Tetragonal VFe4 from first principles

VFe4 was built from MoFe4 (I4/mmm) by replacing Mo by W, then replacing W by V.

r2SCAN: meta-GGA DFT (our DFT code), gave the structure
PET-OMat-S: machine-learned potential, relaxed for itself

Computing times, on virtual CPUs of a shared AMD EPYC server
Method | k-points | One run
r2SCAN (our DFT code) | 13×13×13 | 2.4 min on 1 CPU
TM (VASP) | 13×13×13 | not given
SCAN (VASP) | 13×13×13 | not given
PET-OMat-S | n/a | under 1 s on 1 CPU
PBEsol+DMFT (w2dynamics) | 14×14×14 | not given
One run is the wall time to compute the 5-atom cell from scratch, at fixed geometry with those k-points, plus any analysis of its bands, orbitals and charges, which differs between methods. DMFT's k-points and times are for primitive cells, which can have fewer atoms, and one run covers its bands and all the iterations of its loop.

r2SCAN tends to overstate a metal's moments. Bulk VFe4 was computed with parallel spins. At its relaxed geometry under PBEsol, the lower of two antiparallel starts ends within 15 meV per magnetic atom, so the true order is left open.

Formation energy (eV/atom): PET-OMat-S gives −0.079
Volume per atom (Å³): PET-OMat-S gives 11.76
Bulk modulus (GPa): PET-OMat-S gives 159

The hybrid HISS in our DFT code has no result, as its electronic state failed the program's own checks. Dynamical mean-field theory (PBEsol+DMFT in w2dynamics; U = 6.6 eV and J = 0.82 eV on Fe d; U = 4.9 eV and J = 0.64 eV on V d) describes the paramagnet at 600 K. Such results depend on U and J. The paramagnet is a bad metal, in which d electrons of Fe scatter too strongly to form quasiparticles, so it has no mass enhancement. It has unscreened d moments of up to 2.0 μB.

At 0 K, r2SCAN finds no imaginary vibration at the zone centre.

The crystal is tetragonal (I4/mmm). Its primitive cell in JSON:
{"lattice_angstrom": [[0.0, -2.906, 0.0], [-2.906, 0.0, 0.0], [1.453, -1.453, -7.1109]], "species": ["Fe", "Fe", "Fe", "Fe", "V"], "fractional": [[0.2008, 0.7992, 0.5985], [0.7992, 0.2008, 0.4015], [0.3988, 0.6012, 0.2024], [0.6012, 0.3988, 0.7976], [0.0, 0.0, 0.0]]}